Crystal record: LaMgAl4 (F-43m)

LaMgAl4 was modelled from CaMgAl4 (F-43m) by replacing Ca by La.

How was it computed?
The geometry is from PBEsol (VASP, 520 eV cutoff) under symmetry constraints. Values from the hybrid HSE06 (VASP), the machine-learned potential MACE-MPA-0 and the hybrid HSE12s (VASP) follow a separate relaxation.

Computing times, on virtual CPUs of a shared Intel Xeon server
Method | k-points | One run
PBEsol (VASP) | 8×8×8 | 51 s on 1 CPU
r2SCAN (VASP) | 8×8×8 | 1.9 min on 1 CPU
OFR2 (VASP) | 8×8×8 | 92 s on 1 CPU
HSE12s (VASP) | 6×6×6 | 2.5 min on 12 CPUs
HSE06 (VASP) | 6×6×6 | 3.8 min on 8 CPUs
MACE-MPA-0 | n/a | under 1 s on 1 CPU
One run is the wall time to compute the 6-atom cell from scratch, at fixed geometry with those k-points, plus any analysis of its bands, orbitals and charges, which differs between methods. HSE12s (VASP) takes its exact exchange from every second k-point along each axis. HSE06 (VASP) takes its exact exchange from every second k-point along each axis.

PBEsol: This metal's shear constants change too much with the k-mesh or smearing to give. HSE06 tends to make a metal's bands too wide and its moments too large, so a GGA is often nearer to measurement. HSE12s tends to make a metal's bands too wide and its moments too large, so a GGA is often nearer to measurement. HSE12s is a refit of the screened hybrid HSE06, with more exact exchange of half the range. The density of states is a broadened average over interpolated bands, and can be 20% or more from the value at the Fermi level itself.

Where are the atoms?
The crystal is cubic (F-43m). Its primitive cell in fractional coordinates:
a, b, c = 5.584, 5.584, 5.584 Å; α, β, γ = 60°, 60°, 60°
Mg 0.75 0.75 0.75
Al 0.3747 0.876 0.3747
Al 0.3747 0.3747 0.876
Al 0.3747 0.3747 0.3747
Al 0.876 0.3747 0.3747
La 0 0 0

What does the calculation predict?
Property | Method and value
Formation energy (eV/atom) | PBEsol gives −0.211, HSE06 gives −0.237, MACE-MPA-0 gives −0.208
Volume per atom (Å³) | PBEsol gives 20.52, HSE06 gives 20.89, MACE-MPA-0 gives 20.90, HSE12s gives 20.93
Density of states at E_F (states/eV per atom) | PBEsol gives 0.93, HSE06 gives 0.78, HSE12s gives 0.84
Highest phonon at Γ (cm⁻¹) | PBEsol gives 364, MACE-MPA-0 gives 338

It has no band gap in PBEsol, and the states at the Fermi level are mainly La d and Al p. It has none in HSE12s or HSE06 either.

What is known of its stability?
At 0 K, PBEsol finds it unstable against strain.